Relaxed structures: CdGeAs2

In CdGeAs2, every As atom was replaced by P or Bi. Each began in the structure of CdGeAs2, and the atoms and the lattice relaxed within its symmetry.

CdGeP2 (I-42d), held on the lattice of CdGeAs2, relaxed in r2SCAN (VASP):
{"group": "I-42d", "cell": {"a": 5.985, "c": 11.306}, "sites": [["Cd", "4b", 0, 0, 0.5], ["Ge", "4a", 0, 0, 0], ["P", "8d", 0.2138, 0.75, 0.125]]}
